EuCuGe3 (I4mm)

EuCuGe3 was modelled from SrNiGe3 (I4mm) by replacing Ni by Cu, then replacing Sr by Eu.

Method
PBEsol: plane-wave DFT (our DFT code), gave the structure
HSE06: hybrid DFT (our DFT code), relaxed for itself

Computing times, on virtual CPUs of a shared AMD EPYC server
Method | k-points | One run
PBEsol (our DFT code) | 9×9×9 | 1.7 min on 1 CPU
r2SCAN (our DFT code) | 9×9×9 | 98 s on 1 CPU
HSE06 (our DFT code) | 7×7×7 | 73 s on 8 CPUs
HSE12s (our DFT code) | 7×7×7 | 2.7 min on 8 CPUs
One run is the wall time to compute the 5-atom cell from scratch, at fixed geometry with those k-points, plus any analysis of its bands, orbitals and charges, which differs between methods.

PBEsol: This metal's shear constants change too much with the k-mesh or smearing to give. PBEsol: Without U the 4f levels lie too near the Fermi level. HSE06: An open 4f shell can settle in one of several states, which need not be the lowest. HSE06 tends to make a metal's bands too wide and its moments too large, so a GGA is often nearer to measurement. Bulk EuCuGe3 was computed with parallel spins. At its relaxed geometry under PBEsol, the lower of two antiparallel starts ends within 15 meV per magnetic atom, so the true order is left open.

Structure
The crystal is tetragonal (I4mm). Its primitive cell in extended XYZ format, in Å:
5
Lattice="-4.397 0 0 0 4.397 0 2.1985 -2.1985 -4.853" pbc="T T T"
Cu -2.199 2.199 -1.433
Ge 0 0 -3.93
Ge -2.199 0 -2.474
Ge 0 2.199 -2.474
Eu 0 0 -0.005

Stability
At 0 K, PBEsol finds no imaginary vibration at the zone centre.

Properties
Method | Formation energy (eV/atom) | Spin moment per atom (μB) | Volume per atom (Å³) | Bulk modulus (GPa)
PBEsol | −0.438 | 1.38 | 18.77 | 80
HSE06 | −0.341 | 1.39 | 19.78 | n/a

It has no band gap in PBEsol, and the states at the Fermi level are mainly Eu f and Ge p. It has none in HSE06 or HSE12s either. VdW-DF2 in the program VASP disagrees on the volume per atom, giving 22.43 Å³.